Relaxed structures: WMoS2Se2

In WMoS2Se2, one Se atom in 8 (site 1 of 4) was replaced by As or Sb. All runs used one cell of 24 atoms, in which the atoms and the lattice relaxed.

WMoS2Se2 (Pm), relaxed in PBE+D3(BJ) (VASP):
{"group": "Pm", "cell": {"a": 5.568, "b": 3.217, "c": 12.567, "beta": 98.6}, "sites": [["Mo", "1a", 0.995, 0, 0.994], ["Mo", "1b", 0.5012, 0.5, 0.9947], ["S", "1a", 0.8757, 0, 0.6298], ["S", "1b", 0.2929, 0.5, 0.3812], ["S", "1b", 0.3793, 0.5, 0.6317], ["S", "1b", 0.7896, 0.5, 0.8711], ["Se", "1a", 0.2856, 0, 0.8581], ["Se", "1a", 0.3758, 0, 0.1304], ["Se", "1a", 0.789, 0, 0.3681], ["Se", "1b", 0.8797, 0.5, 0.1322], ["W", "1a", 0.4991, 0, 0.506], ["W", "1b", 0.0051, 0.5, 0.5067]]}

As substituting for Se (site 1 of 4) in WMoS2Se2 (Pm), 1 in 8, relaxed in PBE+D3(BJ) (VASP):
24
Lattice="-5.5805 3.2234 0.0046 -5.5805 -3.2234 0.0046 3.7095 0 12.2042" pbc="T T T"
Se -6.493 -1.621 1.6
Se -9.315 0 1.573
Se -3.726 0 1.564
Se -6.493 1.621 1.6
Se -7.447 0 4.516
Se -1.871 0 4.516
S -4.658 -1.608 4.682
S -4.658 1.608 4.682
W -0.92 -1.611 6.236
W -3.743 0 6.24
W 1.837 0 6.224
W -0.92 1.611 6.236
S -4.653 -1.623 7.787
S -7.455 0 7.759
S -1.861 0 7.762
S -4.653 1.623 7.787
Se -5.588 0 10.418
As -0.014 0 10.399
S -2.804 -1.607 10.574
S -2.804 1.607 10.574
Mo -4.641 -1.614 12.095
Mo -7.471 0 12.079
Mo -1.887 0 12.081
Mo -4.641 1.614 12.095

Sb substituting for Se (site 1 of 4) in WMoS2Se2 (Pm), 1 in 8, spin-polarized, relaxed in PBE+D3(BJ) (VASP):
24
Lattice="-5.5853 3.2148 0.0111 -5.5853 -3.2148 0.0111 3.6981 0 12.4722" pbc="T T T"
Se -3.725 0 1.642
Se -6.503 -1.616 1.695
Se -9.318 0 1.666
Se -6.503 1.616 1.695
Se -7.462 0 4.615
Se -1.872 0 4.597
S -4.675 -1.613 4.765
S -4.675 1.613 4.765
W -0.925 -1.607 6.325
W -3.753 0 6.3
W 1.834 0 6.311
W -0.925 1.607 6.325
S -1.888 0 7.843
S -4.651 -1.601 7.875
S -7.464 0 7.868
S -4.651 1.601 7.875
Sb -0.046 0 10.45
Se -5.622 0 10.749
S -2.818 -1.609 10.917
S -2.818 1.609 10.917
Mo -1.912 0 12.447
Mo 3.68 0 12.411
Mo -4.652 -1.611 12.465
Mo -4.652 1.611 12.465
